Relaxed structures from a DFT study of Mg on C's site in SiC (F-43m)

They can include metastable forms and reference structures, such as a clean host or a free molecule. Learned potentials proposed many of the starting structures, and made any amorphous part.

A periodic cell (C71MgSi72, charge +3, atomic moments summing to 0.4 μB), relaxed in r2SCAN:
144
Lattice="-8.7134 -6.535 6.535 -8.7134 -6.535 -6.535 8.7134 -6.535 6.535" pbc="T T T"
C -9.778 -7.597 -5.418
Si -6.327 -6.907 -4.133
C -5.444 -9.808 -3.259
C -5.461 -5.461 -3.28
C -7.654 -7.681 -3.213
Si -10.886 -8.71 -2.18
Si -6.524 -8.771 -2.114
Si -4.319 -6.565 -2.139
C -9.803 -11.98 -1.087
C -5.446 -11.984 -1.085
C -11.971 -9.802 -1.093
C -7.633 -9.822 -1.066
C -3.273 -9.802 -1.092
C -9.807 -7.63 -1.077
C -5.446 -7.627 -1.08
C -3.265 -5.436 -1.089
Si -8.715 -13.062 0.008
Si -4.359 -13.07 0.002
Si -10.874 -10.884 -0.004
Si -6.533 -10.903 0.014
Si -2.206 -10.889 -0.004
Si -8.715 -8.717 0.014
Si -4.356 -8.721 0.011
Si -6.534 -6.54 0.021
Si -2.173 -6.534 0.002
Si -4.349 -4.351 0.011
Si -2.168 -2.17 -0.002
C -9.802 -14.157 1.092
C -5.444 -14.155 1.087
C -11.964 -11.987 1.083
C -7.626 -11.976 1.094
C -3.268 -11.98 1.094
C -9.802 -9.801 1.1
C -5.444 -9.807 1.091
C -1.148 -9.76 1.071
C -7.622 -7.628 1.094
C -3.281 -7.609 1.083
C 1.082 -7.611 1.083
C -5.446 -5.437 1.09
C -1.081 -5.442 1.077
C -3.254 -3.256 1.087
C 1.092 -3.268 1.095
Mg 1.856 -11.196 1.842
Si -8.713 -15.243 2.176
Si -10.872 -13.072 2.185
Si -6.533 -13.058 2.17
Si -2.213 -13.082 2.19
Si -12.981 -10.889 2.167
Si -8.709 -10.887 2.187
Si -4.362 -10.891 2.183
Si -10.879 -8.705 2.184
Si -6.531 -8.719 2.177
Si -2.225 -8.669 2.195
Si 2.175 -8.628 2.174
Si -8.707 -6.537 2.18
Si -4.36 -6.527 2.173
Si -0.007 -6.521 2.18
Si -2.162 -4.355 2.162
Si 2.173 -4.364 2.187
Si -0.011 -2.208 2.179
Si -0.362 -10.757 2.373
C -7.628 -14.137 3.247
C -3.237 -5.449 3.236
C -11.973 -14.161 3.271
C -3.277 -14.168 3.273
C -9.801 -11.976 3.274
C -5.444 -11.98 3.267
C -11.975 -9.797 3.277
C -7.618 -9.795 3.277
C -3.276 -9.798 3.278
C 1.07 -9.808 3.268
C -9.793 -7.617 3.28
C -5.442 -7.629 3.257
C -1.09 -7.62 3.268
C 3.272 -7.62 3.278
C 1.085 -5.445 3.273
C -1.091 -3.271 3.269
C -1.187 -12.016 3.357
Si -6.524 -15.197 4.304
Si -6.524 -6.544 4.324
Si -4.292 -4.344 4.293
Si -10.882 -15.255 4.364
Si -8.708 -13.063 4.355
Si -4.361 -13.065 4.357
Si -0.017 -13.073 4.398
Si -10.876 -10.886 4.364
Si -6.531 -10.893 4.353
Si -2.242 -10.881 4.423
Si 2.166 -10.891 4.444
Si -8.707 -8.707 4.362
Si -4.365 -8.709 4.36
Si -0.026 -8.687 4.388
Si 4.363 -8.708 4.364
Si -2.174 -6.527 4.357
Si 2.173 -6.526 4.367
Si -0.004 -4.361 4.362
Si 4.359 -4.368 4.366
C -5.358 -5.477 5.347
C -7.645 -16.283 5.375
C -9.8 -14.158 5.446
C -5.448 -14.155 5.444
C -7.619 -11.977 5.443
C -5.446 -9.805 5.447
C -3.261 -7.627 5.444
C -9.778 -18.485 5.469
C -3.297 -11.988 5.479
C 1.081 -11.988 5.465
C -9.791 -9.791 5.453
C -1.095 -9.803 5.457
C 3.273 -9.796 5.451
C -7.595 -7.597 5.471
C 1.088 -7.622 5.452
C 5.455 -7.619 5.451
Si -6.346 -17.279 6.165
Si -8.713 -15.23 6.532
Si -4.327 -15.22 6.51
Si -6.533 -13.056 6.529
Si -2.18 -13.069 6.546
Si -8.704 -10.893 6.531
Si -6.537 -8.742 6.528
Si -2.175 -8.708 6.543
Si 2.175 -8.705 6.547
Si -4.322 -6.533 6.521
Si -4.373 -10.895 6.55
Si -0.009 -10.889 6.555
C -5.442 -16.338 7.604
C -3.266 -14.158 7.636
C -5.452 -11.982 7.639
C -1.088 -11.986 7.631
C -3.255 -9.818 7.621
C 1.087 -9.799 7.626
C -5.404 -7.67 7.601
Si -4.35 -13.062 8.721
Si -2.17 -10.901 8.717
Si 2.178 -10.886 8.709
Si -4.303 -8.766 8.735
Si 4.358 -8.709 8.704
C -3.257 -11.981 9.815
C 1.094 -11.979 9.802
C -1.093 -9.8 9.796
C 3.274 -9.798 9.793
Si -2.17 -13.072 10.899
Si -0.003 -10.886 10.863
Si -0.012 -13.075 13.058

A periodic cell (C35MgSi36), relaxed in r2SCAN:
72
Lattice="0 -4.3567 8.7134 8.7134 0 4.3567 -4.3567 8.7134 0" pbc="T T T"
C -1.136 3.321 1.05
Mg 0.356 0.614 1.86
Si 2.529 0.01 2.239
Si 2.204 4.347 2.202
Si -2.193 4.386 2.228
Si 0.044 6.514 2.197
Si -0.449 2.735 2.656
C 1.122 -1.01 3.247
C -1.107 1.074 3.324
C 1.16 3.311 3.349
C -1.084 5.502 3.289
C 3.277 5.457 3.287
C 1.105 7.628 3.286
C 3.401 1.12 3.389
Si 0.017 0.017 4.436
Si 4.415 -0.005 4.432
Si -2.181 2.235 4.379
Si 2.22 2.184 4.403
Si 6.529 2.197 4.352
Si -0.013 4.387 4.402
Si 4.371 4.375 4.371
Si -2.159 6.583 4.371
Si 2.191 6.553 4.37
C 3.297 7.689 5.438
C 3.282 -1.081 5.487
C 1.113 1.094 5.488
C 5.48 1.113 5.494
C -1.073 3.274 5.501
C 3.291 3.289 5.471
C -3.263 5.471 5.45
C 1.096 5.48 5.478
C 5.45 5.48 5.462
Si -0.005 -2.153 6.537
Si -2.167 4.362 6.538
Si 2.199 4.379 6.546
Si 4.375 6.558 6.534
Si 4.346 -2.177 6.577
Si 2.191 -0.023 6.591
Si 6.494 0.005 6.569
Si 0.016 2.197 6.569
Si 4.353 2.194 6.569
C 5.434 -1.086 7.647
C -1.071 1.1 7.639
C 3.273 1.081 7.649
C -3.248 3.224 7.562
C 1.126 3.277 7.629
C -1.096 5.42 7.642
C 3.28 5.489 7.63
C 1.086 -1.13 7.677
C 5.403 3.29 7.651
Si 6.539 -2.156 8.722
Si 0.014 0.001 8.724
Si 4.34 -0.018 8.738
Si -2.164 2.189 8.72
Si 2.19 2.175 8.725
Si 0.022 4.354 8.69
Si 4.345 4.383 8.729
Si 2.124 -2.342 8.81
C 5.425 -3.253 9.782
C 3.243 -1.126 9.835
C 7.626 -1.067 9.813
C 1.12 1.069 9.825
C 5.442 1.085 9.802
C -0.995 3.219 9.781
C 3.261 3.273 9.81
Si 4.382 -2.154 10.913
Si 6.543 0.028 10.908
Si 4.352 2.153 10.875
Si 2.132 4.359 10.853
C 7.524 -3.231 11.87
C 5.458 -1.06 11.99
Si 4.293 4.361 12.759

A periodic cell (C71MgSi72, charge +2), relaxed in r2SCAN:
144
Lattice="-8.7134 -6.535 6.535 -8.7134 -6.535 -6.535 8.7134 -6.535 6.535" pbc="T T T"
C -9.806 -7.613 -5.418
Si -6.141 -7.032 -3.959
C -5.422 -5.439 -3.276
C -7.662 -7.673 -3.218
Si -10.875 -8.71 -2.186
Si -4.313 -6.571 -2.15
Si -6.523 -8.769 -2.12
C -11.946 -9.804 -1.095
C -7.631 -9.827 -1.068
C -3.282 -9.798 -1.099
C -9.801 -7.624 -1.084
C -5.444 -7.628 -1.072
C -3.255 -5.441 -1.087
Si -0.055 -13.032 0.039
Si -10.859 -10.887 -0.004
Si -6.533 -10.904 0.011
Si -2.22 -10.884 -0.015
Si -8.71 -8.714 0.008
Si -4.359 -8.718 0.011
Si -0.009 -8.694 0.002
Si -6.532 -6.538 0.014
Si -2.172 -6.532 0.005
Si -4.352 -4.358 0
Si -2.176 -2.176 -0.001
C -11.951 -11.986 1.087
C -7.624 -11.982 1.089
C -3.276 -11.981 1.09
C -9.793 -9.799 1.098
C -5.448 -9.805 1.093
C -1.159 -9.761 1.064
C -7.619 -7.626 1.094
C -3.282 -7.609 1.088
C 1.091 -7.623 1.083
C -5.445 -5.44 1.088
C -1.078 -5.445 1.083
C -3.262 -3.266 1.084
C 1.098 -3.263 1.095
Mg 1.93 -11.462 1.601
Si -10.859 -13.077 2.183
Si -6.533 -13.06 2.168
Si -2.22 -13.087 2.189
Si -12.967 -10.883 2.185
Si -8.704 -10.884 2.188
Si -4.364 -10.89 2.182
Si -0.28 -10.848 2.229
Si -10.869 -8.703 2.182
Si -6.532 -8.712 2.184
Si -2.221 -8.681 2.188
Si 2.174 -8.68 2.172
Si -8.703 -6.534 2.182
Si -4.363 -6.527 2.179
Si 0.001 -6.529 2.178
Si -2.164 -4.357 2.165
Si 2.179 -4.367 2.181
Si -0.006 -2.196 2.176
C -7.631 -14.138 3.247
C 1.078 -9.866 3.204
C -3.241 -5.453 3.247
C -11.948 -14.166 3.268
C -3.283 -14.171 3.274
C -9.793 -11.974 3.271
C -5.447 -11.979 3.265
C -1.162 -12.011 3.313
C -11.957 -9.791 3.281
C -7.618 -9.787 3.285
C -3.278 -9.797 3.275
C -9.791 -7.614 3.279
C -5.447 -7.619 3.273
C -1.085 -7.63 3.258
C 3.269 -7.633 3.265
C 1.089 -5.449 3.268
C -1.086 -3.273 3.262
C 3.272 -3.284 3.268
Si -6.522 -15.193 4.304
Si -4.298 -4.339 4.311
Si -10.875 -15.257 4.362
Si -8.71 -13.063 4.358
Si -4.358 -13.059 4.355
Si -0.01 -13.07 4.38
Si -10.868 -10.888 4.367
Si -6.531 -10.89 4.36
Si -2.221 -10.884 4.393
Si 2.172 -10.9 4.39
Si -8.711 -8.694 4.377
Si -4.364 -8.706 4.364
Si -0.016 -8.72 4.351
Si 4.361 -8.713 4.358
Si -6.536 -6.535 4.354
Si -2.165 -6.536 4.355
Si 2.178 -6.536 4.354
Si 0 -4.364 4.356
Si 4.358 -4.373 4.358
C -7.664 -16.29 5.398
C -9.8 -14.156 5.449
C -5.443 -14.144 5.447
C -7.621 -11.978 5.446
C 1.092 -11.988 5.446
C -1.085 -9.812 5.441
C 3.268 -9.806 5.437
C -3.25 -7.63 5.442
C 1.092 -7.642 5.429
C 5.449 -7.623 5.448
C -5.386 -5.48 5.407
C -1.081 -5.452 5.444
C 3.266 -5.453 5.447
C -9.807 -18.489 5.459
C -3.281 -11.984 5.462
C -9.79 -9.792 5.458
C -5.447 -9.798 5.451
C -7.619 -7.572 5.499
Si -6.133 -17.016 6.039
Si -4.314 -15.223 6.502
Si -6.531 -13.056 6.532
Si -2.171 -13.065 6.539
Si -8.703 -10.891 6.536
Si -4.364 -10.895 6.543
Si 0.001 -10.895 6.54
Si -6.535 -8.718 6.535
Si -2.164 -8.717 6.535
Si 2.177 -8.716 6.534
Si -4.311 -6.543 6.528
Si 0.005 -6.542 6.53
Si 4.352 -6.538 6.533
C -5.417 -16.344 7.639
C -3.255 -14.155 7.63
C -5.446 -11.982 7.631
C -1.076 -11.988 7.626
C -3.241 -9.828 7.618
C 1.09 -9.803 7.621
C -5.383 -7.665 7.588
C -1.08 -7.629 7.619
C 3.265 -7.625 7.618
Si -4.353 -13.067 8.714
Si -2.162 -10.908 8.714
Si 2.178 -10.89 8.706
Si -4.296 -8.761 8.73
Si 0.001 -8.715 8.709
Si 4.356 -8.713 8.7
C -3.26 -11.986 9.807
C 1.098 -11.976 9.81
C -1.086 -9.807 9.799
C 3.272 -9.8 9.783
Si -2.177 -13.072 10.895
Si -0.006 -10.894 10.875

A periodic cell (C35MgSi36, charge +2), relaxed in r2SCAN:
72
Lattice="0 -4.3567 8.7134 8.7134 0 4.3567 -4.3567 8.7134 0" pbc="T T T"
C -1.126 3.27 1.077
Mg 1.3 1.988 1.294
Si 2.221 -0.195 2.25
Si -2.237 4.381 2.208
Si 2.177 4.402 2.19
Si 0.004 6.516 2.194
Si -0.546 2.572 2.681
C 3.213 1.07 3.234
C 1.039 -1.134 3.291
C 1.095 3.248 3.257
C 3.261 5.434 3.281
C -1.11 5.451 3.276
C 1.085 7.606 3.274
C -1.191 1.024 3.35
Si -0.03 -0.027 4.386
Si 4.347 -0.029 4.351
Si 2.158 2.158 4.37
Si 6.511 2.153 4.366
Si 4.34 4.329 4.358
Si -0.045 4.364 4.389
Si -2.2 6.51 4.384
Si 2.17 6.516 4.355
Si 4.328 8.619 4.361
C 3.253 -1.104 5.431
C 1.062 1.083 5.442
C 5.421 1.073 5.447
C 3.249 3.245 5.434
C 1.103 5.423 5.425
C 5.413 5.435 5.448
C -1.107 3.245 5.477
C -3.281 5.424 5.467
C 3.245 7.6 5.468
Si -0.013 -2.204 6.548
Si 2.184 0.028 6.511
Si 6.507 -0.02 6.537
Si 4.337 2.176 6.531
Si -2.195 4.334 6.549
Si 2.171 4.327 6.538
Si 0.047 6.528 6.492
Si 4.316 6.5 6.549
Si -0.016 2.168 6.557
C 1.052 -1.091 7.625
C 5.454 -1.11 7.634
C -1.106 1.063 7.628
C 3.259 1.097 7.629
C -3.271 3.244 7.641
C 1.085 3.246 7.628
C 5.406 3.251 7.637
C -1.026 5.38 7.564
C 3.245 5.417 7.632
Si 2.678 -1.763 8.177
Si 6.535 -2.198 8.723
Si -0.017 0.019 8.72
Si 4.373 0.014 8.694
Si -2.192 2.141 8.713
Si 2.176 2.182 8.716
Si 0.014 4.328 8.717
Si 4.329 4.342 8.73
Si 6.461 2.175 8.782
C 5.445 -3.29 9.814
C 3.254 -1.108 9.83
C 7.611 -1.119 9.827
C 1.083 1.081 9.806
C 5.407 1.068 9.848
C -1.087 3.222 9.789
C 3.258 3.251 9.824
Si 4.365 -2.209 10.894
Si 6.519 -0.032 10.909
Si 4.334 2.164 10.909
Si 2.178 4.333 10.909
C 7.64 -3.282 12.026
C 5.428 -1.12 11.99

A periodic cell (C71MgSi72, charge +2), relaxed in r2SCAN:
144
Lattice="-8.7134 -6.535 6.535 -8.7134 -6.535 -6.535 8.7134 -6.535 6.535" pbc="T T T"
C -9.804 -7.631 -5.424
Si -6.498 -6.713 -4.315
C -5.446 -9.802 -3.263
C -5.49 -5.447 -3.315
C -7.652 -7.659 -3.246
Si -8.72 -10.894 -2.171
Si -4.355 -10.89 -2.171
Si -10.88 -8.703 -2.184
Si -6.536 -8.737 -2.157
Si -8.72 -6.543 -2.154
Si -4.363 -6.546 -2.185
C -9.805 -11.981 -1.082
C -5.446 -11.973 -1.085
C -11.957 -9.797 -1.093
C -7.633 -9.806 -1.081
C -3.262 -9.8 -1.087
C -9.803 -7.623 -1.079
C -5.455 -7.62 -1.097
C -3.284 -5.438 -1.106
Si -8.716 -13.062 0.009
Si -10.879 -10.886 0.004
Si -6.539 -10.889 0.003
Si -2.186 -10.894 0
Si -8.716 -8.715 0.009
Si -4.364 -8.711 -0.006
Si -0.007 -8.662 -0.006
Si -6.541 -6.533 0.001
Si -2.187 -6.522 -0.012
Si -4.364 -4.353 -0.005
Si -2.184 -2.183 -0.006
Si -0.002 -0.083 0.002
C -9.803 -14.155 1.095
C -11.982 -11.979 1.086
C -7.627 -11.973 1.089
C -3.267 -11.974 1.09
C -9.807 -9.798 1.099
C -5.448 -9.795 1.082
C -1.097 -9.773 1.065
C -7.627 -7.618 1.089
C -3.285 -7.606 1.075
C 1.089 -7.602 1.085
C -5.454 -5.437 1.082
C -1.089 -5.441 1.072
C -3.267 -3.267 1.082
C 1.088 -3.268 1.093
Mg 1.31 -11.068 1.292
Si -8.712 -15.244 2.179
Si -10.885 -13.067 2.182
Si -6.533 -13.056 2.166
Si -2.2 -13.074 2.176
Si -13.055 -10.898 2.172
Si -8.712 -10.886 2.18
Si -4.37 -10.883 2.171
Si -10.889 -8.71 2.185
Si -6.537 -8.711 2.173
Si -2.222 -8.658 2.199
Si 2.188 -8.633 2.184
Si -8.712 -6.533 2.181
Si -4.371 -6.527 2.168
Si -0.007 -6.51 2.176
Si -2.169 -4.357 2.16
Si 2.175 -4.356 2.188
Si -0.015 -2.207 2.187
Si -0.533 -10.469 2.664
C 1.101 -9.793 3.247
C -3.247 -5.454 3.236
C -9.797 -16.334 3.275
C -11.983 -14.156 3.265
C -3.272 -14.159 3.266
C -7.628 -14.138 3.255
C -9.806 -11.971 3.267
C -5.445 -11.975 3.258
C -1.153 -12.024 3.33
C -11.993 -9.802 3.265
C -7.621 -9.797 3.267
C -3.291 -9.796 3.271
C -9.798 -7.62 3.276
C -5.451 -7.619 3.261
C -1.095 -7.592 3.266
C 3.274 -7.606 3.28
C 1.084 -5.44 3.272
C -1.098 -3.277 3.269
Si -6.511 -15.194 4.317
Si -4.358 -13.053 4.347
Si -6.532 -10.89 4.349
Si -6.537 -6.54 4.339
Si -4.291 -4.339 4.288
Si -10.889 -15.246 4.358
Si -8.712 -13.053 4.351
Si -10.893 -10.886 4.353
Si -2.245 -10.874 4.426
Si 2.173 -10.896 4.368
Si -8.714 -8.72 4.351
Si -4.373 -8.703 4.361
Si -0.034 -8.671 4.387
Si 4.357 -8.71 4.359
Si -2.18 -6.519 4.362
Si 2.173 -6.518 4.367
C -7.649 -16.311 5.441
C -9.806 -14.144 5.438
C -5.443 -14.123 5.443
C -7.622 -11.971 5.442
C 1.083 -11.974 5.439
C -9.802 -9.797 5.447
C -5.442 -9.81 5.445
C 3.26 -9.801 5.435
C -7.605 -7.632 5.449
C -3.264 -7.626 5.444
C 5.449 -7.619 5.449
C -5.386 -5.489 5.384
C -9.764 -18.511 5.487
C -3.292 -11.988 5.476
C -1.095 -9.799 5.471
C 1.088 -7.616 5.45
Si -6.035 -16.99 5.994
Si -4.327 -15.204 6.503
Si -2.172 -13.065 6.546
Si -6.529 -13.041 6.532
Si -8.711 -10.889 6.528
Si 0 -10.888 6.547
Si -6.53 -8.742 6.526
Si -2.181 -8.706 6.55
Si 2.176 -8.711 6.535
Si -4.336 -6.542 6.533
Si 4.351 -6.531 6.532
Si -4.368 -10.89 6.552
C -5.463 -16.326 7.64
C -3.262 -14.15 7.634
C -5.447 -11.974 7.642
C -1.086 -11.976 7.631
C -3.263 -9.807 7.63
C 1.089 -9.798 7.625
C -5.426 -7.657 7.602
C 3.265 -7.619 7.617
Si -4.347 -13.055 8.724
Si -2.17 -10.891 8.722
Si 2.175 -10.888 8.707
Si -4.34 -8.734 8.724
Si 4.36 -8.704 8.696
C -3.253 -11.975 9.82
C 1.09 -11.974 9.809
C 3.273 -9.794 9.775
Si -2.168 -13.075 10.904
Si 0 -10.893 10.888

A periodic cell (C35MgSi36, charge +2), relaxed in r2SCAN:
72
Lattice="0 -4.3567 8.7134 8.7134 0 4.3567 -4.3567 8.7134 0" pbc="T T T"
C -1.11 3.301 1.054
Mg 0.243 0.723 1.469
Si 2.437 -0.051 2.226
Si -2.21 4.399 2.192
Si 0.034 6.518 2.164
Si -0.398 2.718 2.632
C 1.116 -1.018 3.203
C -1.085 1.093 3.259
C 3.331 1.128 3.287
C 1.155 3.333 3.325
C 3.287 5.438 3.254
C -1.08 5.478 3.261
C 1.078 7.629 3.256
Si 6.519 2.197 4.348
Si 4.372 4.359 4.345
Si 2.169 6.528 4.316
Si 0.03 0.022 4.379
Si 4.384 0.003 4.375
Si -2.195 2.226 4.373
Si 2.207 2.191 4.377
Si 0.006 4.414 4.405
Si -2.15 6.566 4.354
C 5.452 1.108 5.449
C 3.29 3.283 5.444
C -3.256 5.468 5.427
C 5.449 5.473 5.428
C 3.283 -1.077 5.452
C 1.111 1.096 5.455
C -1.072 3.279 5.464
C 1.116 5.484 5.46
C 3.272 7.657 5.46
Si 0.023 -2.165 6.525
Si 4.372 -2.16 6.54
Si 6.473 0.011 6.545
Si 0.021 2.191 6.543
Si 4.352 2.196 6.541
Si -2.162 4.379 6.521
Si 2.21 4.372 6.53
Si 4.376 6.54 6.522
Si 2.201 -0.006 6.553
C 5.451 -1.084 7.627
C -1.061 1.089 7.617
C 3.283 1.085 7.624
C -3.213 3.228 7.562
C 1.124 3.277 7.606
C 5.428 3.285 7.621
C -1.064 5.439 7.608
C 3.289 5.477 7.611
C 1.103 -1.124 7.656
Si 2.26 -2.196 8.725
Si 6.562 -2.158 8.702
Si 0.024 0.004 8.704
Si 4.367 -0.001 8.703
Si -2.152 2.171 8.694
Si 2.191 2.178 8.69
Si 0.043 4.36 8.672
Si 4.356 4.38 8.701
C 5.457 -3.251 9.773
C 3.294 -1.089 9.818
C 7.653 -1.075 9.791
C 1.113 1.081 9.794
C 5.464 1.077 9.782
C -1.025 3.248 9.756
C 3.274 3.273 9.775
Si 4.36 2.134 10.83
Si 2.146 4.347 10.843
Si 4.403 -2.152 10.887
Si 2.202 0.005 10.882
Si 6.566 0.009 10.888
C 7.603 -3.23 11.95
C 5.472 -1.071 11.972
Si 3.954 3.914 12.547

A periodic cell (C71MgSi72, charge +2), relaxed in r2SCAN:
144
Lattice="-8.7134 -6.535 6.535 -8.7134 -6.535 -6.535 8.7134 -6.535 6.535" pbc="T T T"
C -9.824 -7.612 -5.429
Si -6.289 -6.584 -4.305
C -9.804 -9.793 -3.271
C -7.616 -7.568 -3.325
C -5.386 -5.42 -3.231
Si -13.071 -10.89 -2.177
Si -10.895 -8.715 -2.177
Si -6.52 -8.709 -2.183
Si -4.32 -6.544 -2.148
C -9.803 -11.975 -1.088
C -5.455 -11.974 -1.09
C -11.985 -9.804 -1.087
C -7.629 -9.787 -1.105
C -3.283 -9.798 -1.093
C -9.803 -7.62 -1.099
C -5.45 -7.616 -1.094
C -3.258 -5.444 -1.076
Si -8.716 -13.057 0.011
Si -10.888 -10.889 -0.002
Si -6.542 -10.885 -0.005
Si -2.227 -10.887 -0.004
Si -8.714 -8.711 -0.003
Si -4.37 -8.711 -0.001
Si 0.001 -8.712 0.002
Si -6.538 -6.533 0.004
Si -2.173 -6.533 0.006
Si -4.365 -4.364 0.003
Si -0.004 -4.372 -0.003
Si -2.222 -2.206 -0.033
C -9.8 -14.157 1.094
C -5.455 -14.164 1.098
C -11.974 -11.981 1.09
C -7.625 -11.981 1.089
C -3.296 -11.98 1.088
C -9.802 -9.803 1.083
C -5.455 -9.799 1.083
C -1.14 -9.778 1.056
C -7.627 -7.624 1.085
C -3.293 -7.603 1.083
C 1.08 -7.629 1.095
C -5.46 -5.441 1.09
C -1.09 -5.445 1.094
C -3.279 -3.273 1.095
C 1.085 -3.268 1.084
Mg 0.228 -12.393 1.507
Si -8.717 -15.251 2.184
Si -10.886 -13.073 2.181
Si -6.545 -13.079 2.187
Si -2.275 -13.079 2.187
Si -13.034 -10.879 2.187
Si -8.716 -10.903 2.166
Si -4.39 -10.887 2.182
Si -10.894 -8.717 2.164
Si -6.537 -8.713 2.172
Si -2.238 -8.669 2.197
Si 2.182 -8.696 2.177
Si -8.715 -6.538 2.17
Si -4.372 -6.52 2.179
Si -0.002 -6.525 2.181
Si -2.181 -4.36 2.179
Si 2.176 -4.362 2.178
Si 0.005 -2.204 2.172
Si -0.416 -10.371 2.619
C -7.616 -9.828 3.244
C -9.808 -7.63 3.246
C -11.973 -14.165 3.273
C -7.631 -14.175 3.284
C -3.29 -14.172 3.28
C -9.802 -11.985 3.265
C -5.454 -11.99 3.27
C -1.108 -11.991 3.255
C -11.97 -9.794 3.273
C -3.304 -9.798 3.268
C 1.129 -9.751 3.321
C -5.45 -7.621 3.262
C -1.096 -7.605 3.268
C 3.264 -7.619 3.263
C -3.276 -5.441 3.271
C 1.089 -5.443 3.268
C 3.263 -3.263 3.258
Si -8.726 -8.776 4.296
Si 4.338 -8.719 4.35
Si -6.53 -6.534 4.338
Si -10.886 -15.255 4.364
Si -6.536 -15.265 4.374
Si -8.717 -13.073 4.36
Si -4.379 -13.075 4.366
Si 0.006 -13.063 4.382
Si -10.893 -10.906 4.354
Si -6.537 -10.902 4.357
Si -2.222 -10.855 4.385
Si 2.187 -10.892 4.379
Si -4.375 -8.706 4.362
Si -0.013 -8.653 4.419
Si -2.182 -6.519 4.358
Si 2.178 -6.528 4.356
Si -0.002 -4.357 4.354
Si 4.343 -4.355 4.355
C -9.851 -18.489 5.421
C -7.627 -11.985 5.446
C -3.279 -11.987 5.447
C 1.085 -11.975 5.446
C -9.806 -9.821 5.445
C -5.448 -9.808 5.448
C -7.584 -7.678 5.393
C -3.256 -7.629 5.437
C 5.41 -7.625 5.441
C -7.629 -16.386 5.494
C -9.801 -14.166 5.452
C -5.458 -14.169 5.457
C -1.092 -9.797 5.468
C 3.265 -9.804 5.452
C 1.097 -7.599 5.469
C -5.442 -5.473 5.455
Si -9.126 -6.979 6.025
Si -4.357 -15.249 6.533
Si -6.545 -13.072 6.536
Si -2.182 -13.069 6.534
Si -4.364 -10.896 6.539
Si -0.005 -10.889 6.548
Si -6.528 -8.736 6.536
Si -2.179 -8.707 6.548
Si 2.175 -8.713 6.543
Si -4.32 -6.543 6.522
Si 4.323 -6.54 6.531
Si -6.472 -17.453 6.562
C -3.273 -14.16 7.619
C -5.457 -11.982 7.619
C -1.091 -11.986 7.623
C -3.257 -9.816 7.622
C 1.084 -9.802 7.628
C -5.389 -7.661 7.599
C -5.442 -16.346 7.651
Si -4.371 -13.069 8.701
Si -2.173 -10.899 8.714
Si 2.168 -10.893 8.716
Si -4.321 -8.743 8.722
Si 4.335 -8.723 8.717
C -3.292 -11.974 9.785
C 1.079 -11.986 9.808
C -1.088 -9.809 9.809
C 3.256 -9.813 9.812
Si -2.237 -13.092 10.847
Si 0.001 -10.894 10.89
